Crystal record: HfPtPdCu (I-4m2)

The starting structure is a calculated one from the Open Quantum Materials Database.

Structure relaxed by r2SCAN in our DFT code. Also run on that structure: the hybrid HSE06 (our DFT code). Relaxed separately: PBEsol (our DFT code) and the machine-learned potential PET-MAD-S 1.6.

Computing times, on virtual CPUs of a shared AMD EPYC server
Method | k-points | One run
r2SCAN (our DFT code) | 13×13×13 | 96 s on 1 CPU
r2SCAN (VASP) | 13×13×13 | not given
PBEsol (our DFT code) | 13×13×13 | 69 s on 1 CPU
r2SCAN+SOC (our DFT code) | 13×13×13 | 1.9 min on 2 CPUs
HSE06 (our DFT code) | 12×12×12 | 74 s on 12 CPUs
PET-MAD-S 1.6 | n/a | under 1 s on 1 CPU
One run is the wall time to compute the 4-atom cell from scratch, at fixed geometry with those k-points, plus any analysis of its bands, orbitals and charges, which differs between methods.

The Fermi velocity is from interpolated bands, which at times puts it 10 to 20% too low. HSE06 tends to make a metal's bands too wide and its moments too large, so a GGA is often nearer to measurement. The density of states is a broadened average over interpolated bands, and can be 20% or more from the value at the Fermi level itself.

The crystal is tetragonal (I-4m2). Its primitive cell in JSON:
{"lattice_angstrom": [[-1.9945, -1.9945, 3.8609], [1.9945, 1.9945, 3.8609], [-1.9945, 1.9945, -3.8609]], "species": ["Cu", "Pd", "Hf", "Pt"], "fractional": [[0.5, 0.5, 0.0], [0.75, 0.25, 0.5], [0.0, 0.0, 0.0], [0.25, 0.75, 0.5]]}

At 0 K, PBEsol finds no imaginary vibration at the zone centre.

Property | Method and value
Formation energy (eV/atom) | r2SCAN gives −0.798, PBEsol gives −0.771, PET-MAD-S 1.6 gives −0.801
Volume per atom (Å³) | r2SCAN gives 15.36, PBEsol gives 15.10, PET-MAD-S 1.6 gives 15.25
Bulk modulus (GPa) | PBEsol gives 205, PET-MAD-S 1.6 gives 176
Density of states at E_F (states/eV per atom) | r2SCAN gives 0.35, HSE06 gives 0.31, PBEsol gives 0.36
Shear modulus (GPa) | PBEsol gives 79, PET-MAD-S 1.6 gives 67
Debye temperature from elasticity (K) | PBEsol gives 310, PET-MAD-S 1.6 gives 287
Highest phonon at Γ (cm⁻¹) | PBEsol gives 187, PET-MAD-S 1.6 gives 182
Mean Fermi velocity (10⁵ m/s) | r2SCAN gives 5.8, HSE06 gives 6.6, PBEsol gives 5.6

It has no band gap in r2SCAN. It has none in HSE06 either.